Relaxed structures: Ga2Te5

In Ga2Te5, one Te atom in 40 (4-fold site) was replaced by Mg or Ti. All runs used one cell of 56 atoms, in which the atoms and the lattice relaxed.

Mg substituting for Te (4-fold site) in Ga2Te5 (I4/m), 1 in 40, relaxed in HSE06:
{"group": "I4/m", "cell": {"a": 16.259, "c": 13.825}, "sites": [["Ga", "16i", 0.0001, 0.7512, 0.1238], ["Ga", "16i", 0.0006, 0.2501, 0.375], ["Mg", "2a", 0, 0, 0], ["Te", "2b", 0, 0, 0.5], ["Te", "4c", 0, 0.5, 0], ["Te", "8f", 0.25, 0.25, 0.25], ["Te", "8h", 0.0849, 0.1586, 0], ["Te", "8h", 0.0873, 0.6635, 0.5], ["Te", "8h", 0.088, 0.6634, 0], ["Te", "8h", 0.0882, 0.1632, 0.5], ["Te", "16i", 0.0866, 0.3371, 0.2486], ["Te", "16i", 0.087, 0.8375, 0.2505]]}

Mg substituting for Te (4-fold site) in Ga2Te5 (I4/m), 1 in 40, relaxed in PBEsol:
{"group": "I4/m", "cell": {"a": 15.763, "c": 13.611}, "sites": [["Ga", "16i", 0, 0.7511, 0.1239], ["Ga", "16i", 0.0009, 0.2503, 0.3752], ["Mg", "2a", 0, 0, 0], ["Te", "2b", 0, 0, 0.5], ["Te", "4c", 0, 0.5, 0], ["Te", "8f", 0.25, 0.25, 0.25], ["Te", "8h", 0.0935, 0.1598, 0], ["Te", "8h", 0.0962, 0.6649, 0.5], ["Te", "8h", 0.097, 0.6649, 0], ["Te", "8h", 0.0973, 0.1646, 0.5], ["Te", "16i", 0.0852, 0.3461, 0.2485], ["Te", "16i", 0.0855, 0.8462, 0.2508]]}

Mg substituting for Te (4-fold site) in Ga2Te5 (I4/m), 1 in 40, relaxed in r2SCAN:
{"group": "I4/m", "cell": {"a": 16.309, "c": 13.823}, "sites": [["Ga", "16i", 0.0002, 0.7512, 0.1238], ["Ga", "16i", 0.0006, 0.2501, 0.3751], ["Mg", "2a", 0, 0, 0], ["Te", "2b", 0, 0, 0.5], ["Te", "4c", 0, 0.5, 0], ["Te", "8f", 0.25, 0.25, 0.25], ["Te", "8h", 0.085, 0.1589, 0], ["Te", "8h", 0.088, 0.6643, 0.5], ["Te", "8h", 0.0887, 0.6643, 0], ["Te", "8h", 0.0889, 0.1641, 0.5], ["Te", "16i", 0.0857, 0.3377, 0.2485], ["Te", "16i", 0.0862, 0.8382, 0.2506]]}

Ti substituting for Te (4-fold site) in Ga2Te5 (I4/m), 1 in 40, spin-polarized, relaxed in HSE06:
{"group": "I4/m", "cell": {"a": 16.246, "c": 13.838}, "sites": [["Ga", "16i", 0.0002, 0.2487, 0.1243], ["Ga", "16i", 0.0006, 0.25, 0.3751], ["Te", "2b", 0, 0, 0.5], ["Te", "4c", 0, 0.5, 0], ["Te", "8f", 0.25, 0.25, 0.25], ["Te", "8h", 0.0843, 0.1581, 0], ["Te", "8h", 0.0874, 0.6636, 0.5], ["Te", "8h", 0.0876, 0.6638, 0], ["Te", "8h", 0.0885, 0.1632, 0.5], ["Te", "16i", 0.0866, 0.3373, 0.2489], ["Te", "16i", 0.0869, 0.8378, 0.2506], ["Ti", "2a", 0, 0, 0]]}

Ti substituting for Te (4-fold site) in Ga2Te5 (I4/m), 1 in 40, spin-polarized, relaxed in PBEsol:
{"group": "I4/m", "cell": {"a": 15.725, "c": 13.644}, "sites": [["Ga", "16i", 0, 0.2485, 0.1247], ["Ga", "16i", 0.0006, 0.2502, 0.3754], ["Te", "2b", 0, 0, 0.5], ["Te", "4c", 0, 0.5, 0], ["Te", "8f", 0.25, 0.25, 0.25], ["Te", "8h", 0.0904, 0.1556, 0], ["Te", "8h", 0.0968, 0.6651, 0.5], ["Te", "8h", 0.0968, 0.6658, 0], ["Te", "8h", 0.0977, 0.165, 0.5], ["Te", "16i", 0.085, 0.3465, 0.249], ["Te", "16i", 0.0855, 0.8471, 0.2512], ["Ti", "2a", 0, 0, 0]]}

Ti substituting for Te (4-fold site) in Ga2Te5 (I4/m), 1 in 40, spin-polarized, relaxed in r2SCAN:
{"group": "I4/m", "cell": {"a": 16.289, "c": 13.835}, "sites": [["Ga", "16i", 0.0002, 0.7514, 0.1245], ["Ga", "16i", 0.0006, 0.2502, 0.3752], ["Te", "2b", 0, 0, 0.5], ["Te", "4c", 0, 0.5, 0], ["Te", "8f", 0.25, 0.25, 0.25], ["Te", "8h", 0.0833, 0.1574, 0], ["Te", "8h", 0.0884, 0.6643, 0.5], ["Te", "8h", 0.0885, 0.6647, 0], ["Te", "8h", 0.0891, 0.1642, 0.5], ["Te", "16i", 0.0856, 0.338, 0.2488], ["Te", "16i", 0.0862, 0.8385, 0.2511], ["Ti", "2a", 0, 0, 0]]}
